Relaxed structures: Cs2SeCl6

One point defect at a time was put into Cs2SeCl6: Se vacancy; Se interstitial; Cs interstitial. The perfect cell has 36 atoms. Its lattice was held, and the atoms relaxed.

Cs2SeCl6 (Fm-3m), relaxed in r2SCAN:
{"group": "Fm-3m", "cell": {"a": 10.401}, "sites": [["Cl", "24e", 0, 0, 0.2332], ["Cs", "8c", 0.25, 0.25, 0.25], ["Se", "4a", 0, 0, 0]]}

A neutral Se vacancy in Cs2SeCl6 (Fm-3m), 36-atom cell, relaxed in r2SCAN:
{"group": "Amm2", "cell": {"a": 10.401, "b": 14.71, "c": 14.71}, "sites": [["Cl", "4c", 0.232, 0, 0], ["Cl", "4c", 0.2672, 0, 0.4994], ["Cl", "4d", 0, 0.128, 0.6387], ["Cl", "4d", 0, 0.1282, 0.3612], ["Cl", "4d", 0, 0.1376, 0.8691], ["Cl", "4d", 0, 0.1377, 0.1309], ["Cl", "4e", 0.5, 0.1162, 0.617], ["Cl", "4e", 0.5, 0.1162, 0.3817], ["Cl", "4e", 0.5, 0.1295, 0.0687], ["Cl", "4e", 0.5, 0.1295, 0.9336], ["Cl", "8f", 0.2349, 0.2499, 0.75], ["Cs", "4c", 0.242, 0, 0.2323], ["Cs", "4c", 0.2421, 0, 0.7676], ["Cs", "8f", 0.2285, 0.2447, 0.5], ["Se", "2b", 0.5, 0, 0.4993], ["Se", "4d", 0, 0.2499, 0.75]]}

A neutral Se vacancy in Cs2SeCl6 (Fm-3m), 36-atom cell, relaxed in PBEsol:
{"group": "Amm2", "cell": {"a": 10.262, "b": 14.513, "c": 14.513}, "sites": [["Cl", "4c", 0.2323, 0, 0], ["Cl", "4c", 0.2656, 0, 0.4991], ["Cl", "4d", 0, 0.1269, 0.6383], ["Cl", "4d", 0, 0.1272, 0.3616], ["Cl", "4d", 0, 0.137, 0.8706], ["Cl", "4d", 0, 0.1372, 0.1294], ["Cl", "4e", 0.5, 0.1169, 0.6175], ["Cl", "4e", 0.5, 0.1169, 0.3805], ["Cl", "4e", 0.5, 0.1301, 0.0701], ["Cl", "4e", 0.5, 0.1302, 0.9334], ["Cl", "8f", 0.2363, 0.2498, 0.75], ["Cs", "4c", 0.24, 0, 0.7684], ["Cs", "4c", 0.2401, 0, 0.2314], ["Cs", "8f", 0.2286, 0.2443, 0.5], ["Se", "2b", 0.5, 0, 0.499], ["Se", "4d", 0, 0.2499, 0.75]]}

A neutral Se interstitial in Cs2SeCl6 (Fm-3m), 36-atom cell, spin-polarized, relaxed in r2SCAN:
{"group": "Pm-3m", "cell": {"a": 10.401}, "sites": [["Cl", "6e", 0, 0, 0.233], ["Cl", "6f", 0.2665, 0.5, 0.5], ["Cl", "12h", 0, 0.2674, 0.5], ["Cs", "8g", 0.2469, 0.2469, 0.2469], ["Se", "1a", 0, 0, 0], ["Se", "1b", 0.5, 0.5, 0.5], ["Se", "3c", 0, 0.5, 0.5]]}

A neutral Se interstitial in Cs2SeCl6 (Fm-3m), 36-atom cell, spin-polarized, relaxed in PBEsol:
{"group": "Pm-3m", "cell": {"a": 10.262}, "sites": [["Cl", "6e", 0, 0, 0.2347], ["Cl", "6f", 0.2642, 0.5, 0.5], ["Cl", "12h", 0, 0.2657, 0.5], ["Cs", "8g", 0.2467, 0.2467, 0.2467], ["Se", "1a", 0, 0, 0], ["Se", "1b", 0.5, 0.5, 0.5], ["Se", "3c", 0, 0.5, 0.5]]}

A neutral Cs interstitial in Cs2SeCl6 (Fm-3m), 36-atom cell, spin-polarized, relaxed in r2SCAN:
37
Lattice="-10.4013 0 0 0 0 10.4013 0 10.4013 0" pbc="T T T"
Cl -0.001 2.828 0.063
Cl -5.202 4.976 2.256
Cs -8.034 7.73 2.298
Cs -2.369 7.73 2.298
Cs -7.937 2.416 2.385
Cs -2.466 2.416 2.385
Cl -0.001 10.299 2.38
Cl -0.001 5.054 2.691
Cl -5.202 9.526 3.231
Cl -5.202 2.451 4.417
Cs -5.202 6.552 4.939
Cl -0.001 7.525 5.043
Cl -0.001 2.678 5.096
Cl -8 4.999 5.077
Cl -2.404 4.999 5.077
Se -0.001 5.071 5.053
Cl -7.619 0.209 5.409
Cl -2.784 0.209 5.409
Se -5.202 0.353 5.493
Cl -5.202 8.839 7.039
Cl -5.202 1.482 7.478
Cl -0.001 5.168 7.504
Cs -8.191 2.651 7.94
Cs -2.212 2.651 7.94
Cl -5.202 5.068 7.865
Cl -0.001 10.345 7.935
Cs -8.151 7.697 7.964
Cs -2.252 7.697 7.964
Cl -5.202 2.669 10.342
Cl -7.613 5.107 10.335
Se -5.202 5.085 10.281
Cl -2.79 5.107 10.335
Cl -7.978 10.323 10.32
Cl -2.425 10.323 10.32
Se -0.001 10.336 10.348
Cl -0.001 7.354 10.396
Cl -5.202 7.503 10.355

A neutral Cs interstitial in Cs2SeCl6 (Fm-3m), 36-atom cell, spin-polarized, relaxed in PBEsol:
37
Lattice="-10.2622 0 0 0 0 10.2622 0 10.2622 0" pbc="T T T"
Cl -0.001 2.794 0.06
Cs -7.85 2.398 2.348
Cs -2.414 2.398 2.348
Cl -5.132 4.901 2.251
Cs -7.933 7.615 2.261
Cs -2.331 7.615 2.261
Cl -0.001 10.154 2.368
Cl -0.001 4.989 2.63
Cl -5.132 9.348 3.203
Cl -5.132 2.412 4.293
Cs -5.132 6.468 4.892
Cl -0.001 2.623 5.032
Cl -7.876 4.928 5.013
Cl -2.388 4.928 5.013
Se -0.001 5.007 4.991
Cl -0.001 7.437 4.977
Cl -7.534 0.206 5.325
Cl -2.73 0.206 5.325
Se -5.132 0.342 5.402
Cl -5.132 8.73 6.974
Cl -5.132 1.508 7.374
Cl -0.001 5.106 7.424
Cs -8.092 2.605 7.831
Cs -2.172 2.605 7.831
Cl -5.132 5.01 7.752
Cl -0.001 10.201 7.815
Cs -8.043 7.603 7.864
Cs -2.221 7.603 7.864
Se -5.132 5.021 10.145
Cl -5.132 2.621 10.198
Cl -7.533 5.042 10.193
Cl -2.731 5.042 10.193
Cl -5.132 7.426 10.228
Cl -7.856 10.182 10.194
Cl -2.408 10.182 10.194
Se -0.001 10.194 10.217
Cl -0.001 7.259 10.255
